Computed properties of LaPtAuPb2 (P4/nmm)

This crystal was built from LaPtAuGa2 (P4/nmm) by replacing Ga by Pb.

Structure relaxed by PBEsol in the program Quantum ESPRESSO. Also run on that structure: the hybrid HSE06 (VASP). Relaxed separately: the machine-learned potential PET-MAD-S 1.6 and r2SCAN (VASP).

Computing times, on virtual CPUs of a shared AMD EPYC server
Method | k-points | One run
PBEsol (Quantum ESPRESSO) | 7×7×3 | 5.7 min on 8 CPUs
r2SCAN (VASP) | 7×7×3 | not given
MS-PBEl (VASP) | 7×7×3 | not given
HSE06 (VASP) | 8×8×4 | not given
PET-MAD-S 1.6 | n/a | under 1 s on 1 CPU
One run is the wall time to compute the 10-atom cell from scratch, at fixed geometry with those k-points, plus any analysis of its bands, orbitals and charges, which differs between methods. HSE06 (VASP) takes its exact exchange from every second k-point along each axis.

A machine-learned potential finds that this structure, once disturbed, distorts and gains at least 28 meV per atom. HSE06 tends to make a metal's bands too wide and its moments too large, so a GGA is often nearer to measurement. The density of states is a broadened average over interpolated bands, and can be 20% or more from the value at the Fermi level itself.

The crystal is tetragonal (P4/nmm). Its primitive cell in fractional coordinates:
a, b, c = 4.668, 4.668, 11.259 Å; α, β, γ = 90°, 90°, 90°
Pb 0 0 0.5
Pb 0.5 0.5 0.5
Pb 0.5 0 0.8625
Pb 0 0.5 0.1375
La 0.5 0 0.2409
La 0 0.5 0.7591
Pt 0.5 0 0.6296
Pt 0 0.5 0.3704
Au 0 0 0
Au 0.5 0.5 0

Formation energy (eV/atom): PBEsol gives −0.484, PET-MAD-S 1.6 gives −0.543, r2SCAN gives −0.598
Volume per atom (Å³): PBEsol gives 24.53, PET-MAD-S 1.6 gives 25.22, r2SCAN gives 25.36
Density of states at E_F (states/eV per atom): PBEsol gives 0.43, HSE06 gives 0.28, r2SCAN gives 0.42

It has no band gap in PBEsol. It has none in HSE06 either.

At 0 K, PET-MAD-S 1.6 finds it unstable, with imaginary vibration at the zone centre (down to 34i cm⁻¹).